Crystal record: AgNiPBr (R3m)

The starting structure is that of AgCrSe2 (R3m), with Cr replaced by Ni and Se replaced by equal parts of P and Br in one ordered arrangement.

Structure relaxed by PBEsol in the program VASP. Relaxed separately: the machine-learned potential PET-OMat-S.

Computing times, on virtual CPUs of a shared server
Method | k-points | One run
PBEsol (VASP) | 13×13×13 | 2.8 min on 1 CPU
r2SCAN (VASP) | 13×13×13 | 15 min on 2 CPUs
PET-OMat-S | n/a | under 1 s on 1 CPU
One run is the wall time to compute the 4-atom cell from scratch, at fixed geometry with those k-points, plus any analysis of its bands, orbitals and charges, which differs between methods.

A machine-learned potential finds that this structure, once disturbed, distorts and gains at least 131 meV per atom. The density of states is a broadened average over interpolated bands, and can be 20% or more from the value at the Fermi level itself. The properties listed below are for a state with no moment on Ni. The formation energy's elemental references include the Br2 molecule and orthorhombic P. The Fermi velocity is from interpolated bands, which at times puts it 10 to 20% too low.

Trigonal, R3m (No. 160, hexagonal axes), with a = 3.319 Å, c = 22.323 Å
P 3a (0, 0, 0.7301)
Ni 3a (0, 0, 0.0146)
Br 3a (0, 0, 0.2641)
Ag 3a (0, 0, 0.8354)

At 0 K, local-orbital PBEsol in the program SIESTA finds a vibration that is very soft or unstable.

Formation energy (eV/atom): PBEsol gives −0.103, PET-OMat-S gives −0.104
Volume per atom (Å³): PBEsol gives 17.75, PET-OMat-S gives 18.91
Density of states at E_F (states/eV per atom): PBEsol gives 0.62
Highest phonon at Γ (cm⁻¹): PET-OMat-S gives 381
Mean Fermi velocity (10⁵ m/s): PBEsol gives 2.8

It has no band gap in PBEsol.